MgGeSe2 (P3m1)

MgGeSe2 was built from MgZnO2 (P3m1; itself made from ZnO by substitution) by replacing O by Se, then replacing Zn by Ge.

Method
Structure relaxed by PBE in the program Quantum ESPRESSO. Also run on that structure: the hybrid HSE06@PBE (GPAW) and GLLB-SC (GPAW). Relaxed separately: the machine-learned potential PET-MAD-S 1.6.

Computing times, on virtual CPUs of a shared server
Method | k-points | One run
PBE (Quantum ESPRESSO) | 11×11×6 | not given
GLLB-SC (GPAW) | 11×11×6 | 70 s on 2 CPUs
HSE06@PBE (GPAW) | 6×6×3 | 97 s on 2 CPUs
PET-MAD-S 1.6 | n/a | under 1 s on 1 CPU
One run is the wall time to compute the 4-atom cell from scratch, at fixed geometry with those k-points, plus any analysis of its bands, orbitals and charges, which differs between methods.

The cell's proportions changed by 35% as it relaxed. A machine-learned potential finds that this structure, once disturbed, distorts and gains at least 67 meV per atom. The HSE06@PBE k-mesh misses a band edge, which was reached by a step of 0.40 eV along the PBE bands.

Structure
The crystal is trigonal (P3m1). Its primitive cell in POSCAR format:
MgGeSe2
1.0
4.6692 0 0
-2.3346 4.0437 0
0 0 5.6564
Se Mg Ge
2 1 1
Direct
0 0 0.9359
0.6667 0.3333 0.4261
0 0 0.4426
0.6667 0.3333 0.956

Mg has 5 Se at 2.70 to 2.87 Å; Ge has 5 Se at 2.66 to 3.00 Å.

Properties
Band gap (eV): PBE gives 0.12, HSE06@PBE gives 0.56, GLLB-SC gives 0.93
Formation energy (eV/atom): PBE gives −0.660, PET-MAD-S 1.6 gives −0.680
Volume per atom (Å³): PBE gives 26.70, PET-MAD-S 1.6 gives 26.38
Harmonic-mean electron mass (m_e): GLLB-SC gives 0.138
Harmonic-mean hole mass (m_e): GLLB-SC gives 0.13

Stability
At 0 K, PET-MAD-S 1.6 finds almost no stiffness against one strain.